Relaxed structures: Sr2SnO4

In Sr2SnO4, one Sn atom in 4 was replaced by P, Hf or Re. All runs used one cell of 28 atoms, in which the atoms and the lattice relaxed.

P substituting for Sn in Sr2SnO4 (P42/ncm), 1 in 4, spin-polarized, relaxed in r2SCAN:
{"group": "C2/m", "cell": {"a": 8.022, "b": 7.989, "c": 12.534, "beta": 90.09}, "sites": [["O", "4g", 0, 0.2198, 0], ["O", "4h", 0, 0.2485, 0.5], ["O", "4i", 0.0129, 0, 0.8573], ["O", "4i", 0.0234, 0.5, 0.1676], ["O", "4i", 0.2194, 0, 0.0088], ["O", "4i", 0.2487, 0, 0.5214], ["O", "8j", 0.2492, 0.2217, 0.3352], ["P", "2a", 0, 0, 0], ["Sn", "2b", 0, 0.5, 0], ["Sn", "4f", 0.25, 0.25, 0.5], ["Sr", "4i", 0.0071, 0, 0.3461], ["Sr", "4i", 0.0093, 0.5, 0.646], ["Sr", "8j", 0.2494, 0.255, 0.1418]]}

P substituting for Sn in Sr2SnO4 (P42/ncm), 1 in 4, spin-polarized, relaxed in PBEsol:
{"group": "C2/m", "cell": {"a": 8.055, "b": 7.996, "c": 12.377, "beta": 90.06}, "sites": [["O", "4g", 0, 0.2203, 0], ["O", "4h", 0, 0.249, 0.5], ["O", "4i", 0.0216, 0, 0.8568], ["O", "4i", 0.0363, 0.5, 0.1686], ["O", "4i", 0.2192, 0, 0.0146], ["O", "4i", 0.2481, 0, 0.5296], ["O", "8j", 0.2493, 0.2117, 0.3341], ["P", "2a", 0, 0, 0], ["Sn", "2b", 0, 0.5, 0], ["Sn", "4f", 0.25, 0.25, 0.5], ["Sr", "4i", 0.0105, 0, 0.3455], ["Sr", "4i", 0.0126, 0.5, 0.6458], ["Sr", "8j", 0.2496, 0.2592, 0.1416]]}

P substituting for Sn in Sr2SnO4 (P42/ncm), 1 in 4, spin-polarized, relaxed in r2SCAN+rVV10:
{"group": "C2/m", "cell": {"a": 7.985, "b": 7.954, "c": 12.513, "beta": 90.09}, "sites": [["O", "4g", 0, 0.2201, 0], ["O", "4h", 0, 0.2474, 0.5], ["O", "4i", 0.0113, 0, 0.8567], ["O", "4i", 0.0211, 0.5, 0.1678], ["O", "4i", 0.2198, 0, 0.0077], ["O", "4i", 0.2496, 0, 0.5203], ["O", "8j", 0.2493, 0.2234, 0.3348], ["P", "2a", 0, 0, 0], ["Sn", "2b", 0, 0.5, 0], ["Sn", "4f", 0.25, 0.25, 0.5], ["Sr", "4i", 0.0061, 0, 0.3459], ["Sr", "4i", 0.0089, 0.5, 0.6459], ["Sr", "8j", 0.2495, 0.2541, 0.1419]]}

P substituting for Sn in Sr2SnO4 (P42/ncm), 1 in 4, spin-polarized, relaxed in HSE06:
{"group": "C2/m", "cell": {"a": 8.037, "b": 7.996, "c": 12.461, "beta": 90.05}, "sites": [["O", "4g", 0, 0.2192, 0], ["O", "4h", 0, 0.2483, 0.5], ["O", "4i", 0.0183, 0, 0.8585], ["O", "4i", 0.0308, 0.5, 0.1676], ["O", "4i", 0.2186, 0, 0.0122], ["O", "4i", 0.2489, 0, 0.5248], ["O", "8j", 0.2493, 0.2165, 0.3354], ["P", "2a", 0, 0, 0], ["Sn", "2b", 0, 0.5, 0], ["Sn", "4f", 0.25, 0.25, 0.5], ["Sr", "4i", 0.0094, 0, 0.346], ["Sr", "4i", 0.0112, 0.5, 0.6461], ["Sr", "8j", 0.2496, 0.2578, 0.1416]]}

P substituting for Sn in Sr2SnO4 (P42/ncm), 1 in 4, spin-polarized, relaxed in HSEsol:
{"group": "C2/m", "cell": {"a": 7.961, "b": 7.92, "c": 12.367, "beta": 90.06}, "sites": [["O", "4g", 0, 0.2198, 0], ["O", "4h", 0, 0.2476, 0.5], ["O", "4i", 0.0169, 0, 0.8579], ["O", "4i", 0.0301, 0.5, 0.1679], ["O", "4i", 0.2187, 0, 0.0112], ["O", "4i", 0.2494, 0, 0.5246], ["O", "8j", 0.2494, 0.217, 0.335], ["P", "2a", 0, 0, 0], ["Sn", "2b", 0, 0.5, 0], ["Sn", "4f", 0.25, 0.25, 0.5], ["Sr", "4i", 0.0086, 0, 0.3458], ["Sr", "4i", 0.011, 0.5, 0.6459], ["Sr", "8j", 0.2495, 0.2571, 0.1416]]}

Hf substituting for Sn in Sr2SnO4 (P42/ncm), 1 in 4, relaxed in r2SCAN:
{"group": "C2/m", "cell": {"a": 8.177, "b": 8.169, "c": 12.538, "beta": 90.05}, "sites": [["Hf", "2a", 0, 0, 0], ["O", "4g", 0, 0.2505, 0], ["O", "4h", 0, 0.2501, 0.5], ["O", "4i", 0.0371, 0.5, 0.1632], ["O", "4i", 0.0402, 0, 0.8355], ["O", "4i", 0.2496, 0.5, 0.475], ["O", "4i", 0.2497, 0.5, 0.976], ["O", "8j", 0.2498, 0.213, 0.3377], ["Sn", "2b", 0, 0.5, 0], ["Sn", "4f", 0.25, 0.25, 0.5], ["Sr", "4i", 0.0112, 0, 0.3542], ["Sr", "4i", 0.0118, 0.5, 0.6464], ["Sr", "8j", 0.2496, 0.2374, 0.8515]]}

Hf substituting for Sn in Sr2SnO4 (P42/ncm), 1 in 4, relaxed in PBEsol:
{"group": "C2/m", "cell": {"a": 8.194, "b": 8.178, "c": 12.39, "beta": 90.07}, "sites": [["Hf", "2a", 0, 0, 0], ["O", "4g", 0, 0.2499, 0], ["O", "4h", 0, 0.2498, 0.5], ["O", "4i", 0.0433, 0.5, 0.1643], ["O", "4i", 0.0468, 0, 0.8348], ["O", "4i", 0.2492, 0.5, 0.4695], ["O", "4i", 0.2497, 0, 0.028], ["O", "8j", 0.2498, 0.2061, 0.3366], ["Sn", "2b", 0, 0.5, 0], ["Sn", "4f", 0.25, 0.25, 0.5], ["Sr", "4i", 0.0137, 0, 0.354], ["Sr", "4i", 0.0147, 0.5, 0.6464], ["Sr", "8j", 0.2496, 0.2345, 0.8517]]}

Hf substituting for Sn in Sr2SnO4 (P42/ncm), 1 in 4, relaxed in r2SCAN+rVV10:
{"group": "C2/m", "cell": {"a": 8.143, "b": 8.136, "c": 12.516, "beta": 90.04}, "sites": [["Hf", "2a", 0, 0, 0], ["O", "4g", 0, 0.2506, 0], ["O", "4h", 0, 0.25, 0.5], ["O", "4i", 0.0361, 0.5, 0.1635], ["O", "4i", 0.0392, 0, 0.8352], ["O", "4i", 0.2495, 0.5, 0.4756], ["O", "4i", 0.2496, 0.5, 0.9764], ["O", "8j", 0.2498, 0.214, 0.3375], ["Sn", "2b", 0, 0.5, 0], ["Sn", "4f", 0.25, 0.25, 0.5], ["Sr", "4i", 0.0106, 0, 0.3542], ["Sr", "4i", 0.0111, 0.5, 0.6465], ["Sr", "8j", 0.2497, 0.2381, 0.8515]]}

Hf substituting for Sn in Sr2SnO4 (P42/ncm), 1 in 4, relaxed in HSE06:
{"group": "C2/m", "cell": {"a": 8.187, "b": 8.178, "c": 12.475, "beta": 90.06}, "sites": [["Hf", "2a", 0, 0, 0], ["O", "4g", 0, 0.2506, 0], ["O", "4h", 0, 0.2499, 0.5], ["O", "4i", 0.0403, 0.5, 0.163], ["O", "4i", 0.0433, 0, 0.8353], ["O", "4i", 0.2493, 0.5, 0.4728], ["O", "4i", 0.2495, 0.5, 0.974], ["O", "8j", 0.2498, 0.2096, 0.3381], ["Sn", "2b", 0, 0.5, 0], ["Sn", "4f", 0.25, 0.25, 0.5], ["Sr", "4i", 0.0129, 0, 0.3542], ["Sr", "4i", 0.0137, 0.5, 0.6465], ["Sr", "8j", 0.2499, 0.2356, 0.8512]]}

Hf substituting for Sn in Sr2SnO4 (P42/ncm), 1 in 4, relaxed in HSEsol:
{"group": "C2/m", "cell": {"a": 8.115, "b": 8.107, "c": 12.373, "beta": 90.06}, "sites": [["Hf", "2a", 0, 0, 0], ["O", "4g", 0, 0.2507, 0], ["O", "4h", 0, 0.25, 0.5], ["O", "4i", 0.0402, 0.5, 0.1634], ["O", "4i", 0.0434, 0, 0.835], ["O", "4i", 0.2494, 0.5, 0.4732], ["O", "4i", 0.2494, 0.5, 0.9741], ["O", "8j", 0.2498, 0.2099, 0.3376], ["Sn", "2b", 0, 0.5, 0], ["Sn", "4f", 0.25, 0.25, 0.5], ["Sr", "4i", 0.0127, 0, 0.3544], ["Sr", "4i", 0.0134, 0.5, 0.6463], ["Sr", "8j", 0.2499, 0.2359, 0.8514]]}

Re substituting for Sn in Sr2SnO4 (P42/ncm), 1 in 4, spin-polarized, relaxed in r2SCAN:
{"group": "C2/m", "cell": {"a": 8.113, "b": 8.116, "c": 12.522, "beta": 90.03}, "sites": [["O", "4g", 0, 0.248, 0], ["O", "4h", 0, 0.25, 0.5], ["O", "4i", 0.032, 0, 0.1615], ["O", "4i", 0.032, 0.5, 0.8382], ["O", "4i", 0.2476, 0, 0.9778], ["O", "4i", 0.2495, 0.5, 0.5233], ["O", "8j", 0.2498, 0.2836, 0.3367], ["Re", "2a", 0, 0, 0], ["Sn", "2b", 0, 0.5, 0], ["Sn", "4f", 0.25, 0.25, 0.5], ["Sr", "4i", 0.0102, 0, 0.648], ["Sr", "4i", 0.0106, 0.5, 0.3528], ["Sr", "8j", 0.249, 0.2398, 0.1457]]}

Re substituting for Sn in Sr2SnO4 (P42/ncm), 1 in 4, spin-polarized, relaxed in PBEsol:
{"group": "C2/m", "cell": {"a": 8.121, "b": 8.125, "c": 12.378, "beta": 90.01}, "sites": [["O", "4g", 0, 0.247, 0], ["O", "4h", 0, 0.2508, 0.5], ["O", "4i", 0.0383, 0, 0.1617], ["O", "4i", 0.039, 0.5, 0.8373], ["O", "4i", 0.2463, 0, 0.9727], ["O", "4i", 0.2499, 0, 0.4709], ["O", "8j", 0.2498, 0.2908, 0.3354], ["Re", "2a", 0, 0, 0], ["Sn", "2b", 0, 0.5, 0], ["Sn", "4f", 0.25, 0.25, 0.5], ["Sr", "4i", 0.013, 0, 0.6483], ["Sr", "4i", 0.0134, 0.5, 0.3529], ["Sr", "8j", 0.2486, 0.237, 0.1454]]}

Re substituting for Sn in Sr2SnO4 (P42/ncm), 1 in 4, spin-polarized, relaxed in r2SCAN+rVV10:
{"group": "C2/m", "cell": {"a": 8.08, "b": 8.082, "c": 12.501, "beta": 90.03}, "sites": [["O", "4g", 0, 0.2481, 0], ["O", "4h", 0, 0.2499, 0.5], ["O", "4i", 0.0304, 0, 0.1617], ["O", "4i", 0.0308, 0.5, 0.8379], ["O", "4i", 0.2477, 0, 0.9786], ["O", "4i", 0.2495, 0.5, 0.5225], ["O", "8j", 0.2497, 0.2822, 0.3363], ["Re", "2a", 0, 0, 0], ["Sn", "2b", 0, 0.5, 0], ["Sn", "4f", 0.25, 0.25, 0.5], ["Sr", "4i", 0.0095, 0, 0.648], ["Sr", "4i", 0.0099, 0.5, 0.3528], ["Sr", "8j", 0.2492, 0.2406, 0.1457]]}

Re substituting for Sn in Sr2SnO4 (P42/ncm), 1 in 4, spin-polarized, relaxed in HSE06:
{"group": "C2/m", "cell": {"a": 8.117, "b": 8.118, "c": 12.463, "beta": 90.02}, "sites": [["O", "4g", 0, 0.2477, 0], ["O", "4h", 0, 0.25, 0.5], ["O", "4i", 0.0349, 0.5, 0.8385], ["O", "4i", 0.0354, 0, 0.1613], ["O", "4i", 0.2473, 0, 0.9762], ["O", "4i", 0.2495, 0.5, 0.5255], ["O", "8j", 0.2497, 0.287, 0.3369], ["Re", "2a", 0, 0, 0], ["Sn", "2b", 0, 0.5, 0], ["Sn", "4f", 0.25, 0.25, 0.5], ["Sr", "4i", 0.0118, 0, 0.6481], ["Sr", "4i", 0.0124, 0.5, 0.3528], ["Sr", "8j", 0.2489, 0.2381, 0.1458]]}

Re substituting for Sn in Sr2SnO4 (P42/ncm), 1 in 4, spin-polarized, relaxed in HSEsol:
{"group": "C2/m", "cell": {"a": 8.045, "b": 8.046, "c": 12.363, "beta": 90.02}, "sites": [["O", "4g", 0, 0.2478, 0], ["O", "4h", 0, 0.25, 0.5], ["O", "4i", 0.0346, 0, 0.1616], ["O", "4i", 0.0346, 0.5, 0.838], ["O", "4i", 0.2474, 0, 0.9766], ["O", "4i", 0.2495, 0.5, 0.5251], ["O", "8j", 0.2498, 0.2866, 0.3365], ["Re", "2a", 0, 0, 0], ["Sn", "2b", 0, 0.5, 0], ["Sn", "4f", 0.25, 0.25, 0.5], ["Sr", "4i", 0.0115, 0, 0.648], ["Sr", "4i", 0.0121, 0.5, 0.3529], ["Sr", "8j", 0.249, 0.2385, 0.1456]]}
